Tetragonal CaRuIrSi2 from first principles

This crystal was derived from CaRuPtSi2 (I-4m2) by replacing Pt by Ir.

How was it computed?
Our DFT code relaxed the cell in r2SCAN, with our DFT code's soft PAW datasets, plane waves to 500 eV, Gaussian smearing of 0.1 eV. A copy was also relaxed with the hybrid HSE06 (our DFT code).

Computing times, on virtual CPUs of a shared Intel Xeon server
Method | k-points | One run
r2SCAN (our DFT code) | 10×10×10 | 2.6 min on 1 CPU
MS1 (VASP) | 10×10×10 | not given
LAK (VASP) | 10×10×10 | not given
HSE06 (our DFT code) | 8×8×8 | 1.8 min on 4 CPUs
PBEsol+DMFT (w2dynamics) | 12×12×12 | not given
One run is the wall time to compute the 5-atom cell from scratch, at fixed geometry with those k-points, plus any analysis of its bands, orbitals and charges, which differs between methods. DMFT's k-points and times are for primitive cells, which can have fewer atoms, and one run covers its bands and all the iterations of its loop.

The plasma energy is the unscreened one, from the bands' slopes on the Fermi surface, which was sampled on a fine grid of its own, and not on the k-mesh. It is not the plasmon's energy, which is shifted by transitions between bands. Among metals that have been measured, Drude fits to optical data mostly come within 10% of such values for simple and noble metals. They are up to about 40% lower for transition metals and their compounds, and lower still for strongly correlated ones. The mean over directions is a root mean square. Spin-orbit coupling can matter with Ir: in tests on metals with 5d elements, it lowered the plasma energy by 5% typically and 17% at most. The resistivity is only the part that phonons cause in a perfect, ordered crystal, by the Boltzmann equation with harmonic phonons and no thermal expansion. In tests, half of 74 compounds measured 1.1 to 2 times r2SCAN's value, or 1.2 to 2.1 times PBEsol's, in part from their defects. A quarter measured more, carbides often several times as much, and a few about a third less than was computed. Spin-orbit coupling is left out, and can matter with Ir: in tests with Ta, W, Re, Ir and Pt, leaving it out put the resistivity 4 to 36% low. The mean over directions is the inverse of the mean conductivity, and is near a polycrystal's value. HSE06 tends to make a metal's bands too wide and its moments too large, so a GGA is often nearer to measurement.

Where are the atoms?
The crystal is tetragonal (I-4m2). Its primitive cell in extended XYZ format, in Å:
5
Lattice="-4.144 0 0 0 4.144 0 2.072 -2.072 -4.8849" pbc="T T T"
Si -2.072 2.072 -1.288
Si 0 0 -3.597
Ca 0 0 0
Ru 0 2.072 -2.442
Ir -2.072 0 -2.442

What does the calculation predict?
Method | Formation energy (eV/atom) | Volume per atom (Å³) | Resistivity from phonons at 300 K (mean over directions), in μΩ cm | Drude plasma energy (mean over directions), in eV
r2SCAN | −0.927 | 16.78 | 24.9 | 3.99
HSE06 | −0.972 | 16.67 | n/a | n/a

It has no band gap in r2SCAN. It has none in HSE06 either. Dynamical mean-field theory (PBEsol+DMFT in w2dynamics; U = 4.7 eV and J = 0.62 eV on Ru d) describes the paramagnet at 600 K. Such results depend on U and J. The paramagnet is a Fermi liquid. It has a mass enhancement of 1.0 and no large unscreened d moment.

What is known of its stability?
At 0 K, r2SCAN finds no imaginary vibration in a supercell of 320 atoms.